NiGa4Al (I4/mcm)

The starting structure is that of NiGa5 (I4/mcm), with the Ga on one of its sites replaced by Al.

Method
VASP relaxed the atoms and the lattice in PBE, with PBE PAW potentials (Al, Ni_pv, Ga_d), a 520 eV cutoff, Gaussian smearing of 0.1 eV and 6×6×6 k-points along the computed cell's own vectors. The spins are collinear and spin–orbit coupling is left out, so no moment has an orbital part. An atom's moment is the part within a sphere round it, so the atoms' moments needn't add up to the cell's.

Computing times, on virtual CPUs of a shared server
Method | k-points | Work | Runs | Total CPU time
PBE (VASP) | 6×6×6 | 1 cell of 12 atoms, relaxed | 6 | 2.4 h
A total includes any relaxation, mostly from another method's geometry, and further runs for band edges, spin states, other properties or references, whose cells and meshes can differ.

The PBE formation energy is against the pure elements, each relaxed by the same method, and has no fitted corrections. In a test on known compounds, such values lay typically 0.05 eV per atom from measured enthalpies, and over 0.18 in one case of ten. It doesn't show whether the crystal is stable against other compounds.

Structure
The crystal is tetragonal, I4/mcm (No. 140), with a = 6.297 Å, c = 9.784 Å. These and the sites are of the conventional cell, and the computed one has 12 atoms.

Element | Site | Position | Spin moment in PBE (μB)
Al | 4c | 0, 0, 0 | 0.00
Ni | 4a | 0, 0, 1/4 | 0.00
Ga | 16l | 0.1513, 0.3487, 0.1417 | 0.00

Results
Net spin moment of the 12-atom cell: PBE gives 0.00 μB
Formation energy: PBE gives −0.206 eV/atom
Volume: PBE gives 16.17 Å³ per atom

In PBE the state given has no atom with a moment of 0.1 μB or more, and no gap or one of under 0.1 eV. Its spins started with sizes of 1.5 μB on Ni. The crystal was first relaxed from a start with parallel spins, and two other patterns of signs were then tried at that geometry. Both ended with much the same moments as the first. An order that wasn't tried may lie lower. The relaxation kept the symmetry of the atoms and their starting spins. Any distortions of under 0.02 Å were then averaged out.